Relaxed structures: Pt4SSe5Te2

In Pt4SSe5Te2, one Se atom in 15 (site 1 of 5) was replaced by P, Cl or As. All runs used one cell of 36 atoms, in which the atoms and the lattice relaxed.

Pt4SSe5Te2 (P3m1), relaxed in r2SCAN+rVV10:
{"group": "P3m1", "cell": {"a": 3.801, "c": 20.522}, "sites": [["Pt", "1a", 0, 0, 0.2539], ["Pt", "1a", 0, 0, 0.5021], ["Pt", "1a", 0, 0, 0.7464], ["Pt", "1a", 0, 0, 0.9914], ["S", "1c", "2/3", "1/3", 0.4471], ["Se", "1b", "1/3", "2/3", 0.563], ["Se", "1b", "1/3", "2/3", 0.8079], ["Se", "1c", "2/3", "1/3", 0.1901], ["Se", "1c", "2/3", "1/3", 0.6849], ["Se", "1c", "2/3", "1/3", 0.9276], ["Te", "1b", "1/3", "2/3", 0.0614], ["Te", "1b", "1/3", "2/3", 0.3242]]}

P substituting for Se (site 1 of 5) in Pt4SSe5Te2 (P3m1), 1 in 15, relaxed in r2SCAN+rVV10:
{"group": "P31m", "cell": {"a": 6.576, "c": 20.36}, "sites": [["P", "1a", 0, 0, 0.1976], ["Pt", "3c", 0, 0.6663, 0.013], ["Pt", "3c", 0, 0.6667, 0.4955], ["Pt", "3c", 0, 0.6667, 0.7456], ["Pt", "3c", 0, 0.6733, 0.2506], ["S", "3c", 0, 0.3315, 0.5509], ["Se", "1a", 0, 0, 0.4338], ["Se", "2b", "1/3", "2/3", 0.1897], ["Se", "2b", "1/3", "2/3", 0.434], ["Se", "3c", 0, 0.3266, 0.3134], ["Se", "3c", 0, 0.3302, 0.0776], ["Se", "3c", 0, 0.3331, 0.8101], ["Te", "1a", 0, 0, 0.6749], ["Te", "1a", 0, 0, 0.9424], ["Te", "2b", "1/3", "2/3", 0.6748], ["Te", "2b", "1/3", "2/3", 0.9422]]}

P substituting for Se (site 1 of 5) in Pt4SSe5Te2 (P3m1), 1 in 15, relaxed in rVV10:
{"group": "P31m", "cell": {"a": 6.722, "c": 20.48}, "sites": [["P", "1a", 0, 0, 0.1984], ["Pt", "3c", 0, 0.6663, 0.0106], ["Pt", "3c", 0, 0.6668, 0.7462], ["Pt", "3c", 0, 0.6668, 0.4965], ["Pt", "3c", 0, 0.6745, 0.2515], ["S", "3c", 0, 0.3312, 0.5526], ["Se", "1a", 0, 0, 0.4337], ["Se", "2b", "1/3", "2/3", 0.1895], ["Se", "2b", "1/3", "2/3", 0.4342], ["Se", "3c", 0, 0.3273, 0.3153], ["Se", "3c", 0, 0.3307, 0.0762], ["Se", "3c", 0, 0.3332, 0.8114], ["Te", "1a", 0, 0, 0.6743], ["Te", "1a", 0, 0, 0.9392], ["Te", "2b", "1/3", "2/3", 0.6743], ["Te", "2b", "1/3", "2/3", 0.9389]]}

Cl substituting for Se (site 1 of 5) in Pt4SSe5Te2 (P3m1), 1 in 15, relaxed in r2SCAN+rVV10:
{"group": "P31m", "cell": {"a": 6.59, "c": 20.473}, "sites": [["Cl", "1a", 0, 0, 0.8069], ["Pt", "3c", 0, 0.3337, 0.2547], ["Pt", "3c", 0, 0.334, 0.9948], ["Pt", "3c", 0, 0.3352, 0.5013], ["Pt", "3c", 0, 0.3393, 0.7422], ["S", "3c", 0, 0.6676, 0.4464], ["Se", "1a", 0, 0, 0.5634], ["Se", "2b", "1/3", "2/3", 0.5621], ["Se", "2b", "1/3", "2/3", 0.8044], ["Se", "3c", 0, 0.6649, 0.9305], ["Se", "3c", 0, 0.6665, 0.191], ["Se", "3c", 0, 0.6678, 0.6817], ["Te", "1a", 0, 0, 0.0644], ["Te", "1a", 0, 0, 0.3253], ["Te", "2b", "1/3", "2/3", 0.0644], ["Te", "2b", "1/3", "2/3", 0.3251]]}

Cl substituting for Se (site 1 of 5) in Pt4SSe5Te2 (P3m1), 1 in 15, relaxed in rVV10:
{"group": "P31m", "cell": {"a": 6.735, "c": 20.57}, "sites": [["Cl", "1a", 0, 0, 0.8099], ["Pt", "3c", 0, 0.3337, 0.2544], ["Pt", "3c", 0, 0.3341, 0.9931], ["Pt", "3c", 0, 0.3353, 0.5018], ["Pt", "3c", 0, 0.3393, 0.7435], ["S", "3c", 0, 0.668, 0.4461], ["Se", "1a", 0, 0, 0.565], ["Se", "2b", "1/3", "2/3", 0.5635], ["Se", "2b", "1/3", "2/3", 0.8065], ["Se", "3c", 0, 0.6642, 0.9281], ["Se", "3c", 0, 0.6665, 0.1897], ["Se", "3c", 0, 0.6688, 0.6819], ["Te", "1a", 0, 0, 0.0637], ["Te", "1a", 0, 0, 0.326], ["Te", "2b", "1/3", "2/3", 0.0639], ["Te", "2b", "1/3", "2/3", 0.3257]]}

As substituting for Se (site 1 of 5) in Pt4SSe5Te2 (P3m1), 1 in 15, relaxed in r2SCAN+rVV10:
{"group": "P31m", "cell": {"a": 6.59, "c": 20.323}, "sites": [["As", "1a", 0, 0, 0.1928], ["Pt", "3c", 0, 0.6666, 0.4962], ["Pt", "3c", 0, 0.6667, 0.7453], ["Pt", "3c", 0, 0.6668, 0.0116], ["Pt", "3c", 0, 0.6679, 0.2525], ["S", "3c", 0, 0.331, 0.5515], ["Se", "1a", 0, 0, 0.4344], ["Se", "2b", "1/3", "2/3", 0.1914], ["Se", "2b", "1/3", "2/3", 0.4348], ["Se", "3c", 0, 0.323, 0.3148], ["Se", "3c", 0, 0.3304, 0.0762], ["Se", "3c", 0, 0.333, 0.8097], ["Te", "1a", 0, 0, 0.6746], ["Te", "1a", 0, 0, 0.9409], ["Te", "2b", "1/3", "2/3", 0.6745], ["Te", "2b", "1/3", "2/3", 0.9411]]}

As substituting for Se (site 1 of 5) in Pt4SSe5Te2 (P3m1), 1 in 15, relaxed in rVV10:
{"group": "P31m", "cell": {"a": 6.737, "c": 20.466}, "sites": [["As", "1a", 0, 0, 0.8075], ["Pt", "3c", 0, 0.3316, 0.7468], ["Pt", "3c", 0, 0.3331, 0.9902], ["Pt", "3c", 0, 0.3332, 0.2542], ["Pt", "3c", 0, 0.3333, 0.503], ["S", "3c", 0, 0.6695, 0.4471], ["Se", "1a", 0, 0, 0.5659], ["Se", "2b", "1/3", "2/3", 0.5651], ["Se", "2b", "1/3", "2/3", 0.8088], ["Se", "3c", 0, 0.667, 0.1891], ["Se", "3c", 0, 0.6693, 0.9247], ["Se", "3c", 0, 0.6771, 0.6835], ["Te", "1a", 0, 0, 0.0617], ["Te", "1a", 0, 0, 0.326], ["Te", "2b", "1/3", "2/3", 0.0615], ["Te", "2b", "1/3", "2/3", 0.3259]]}
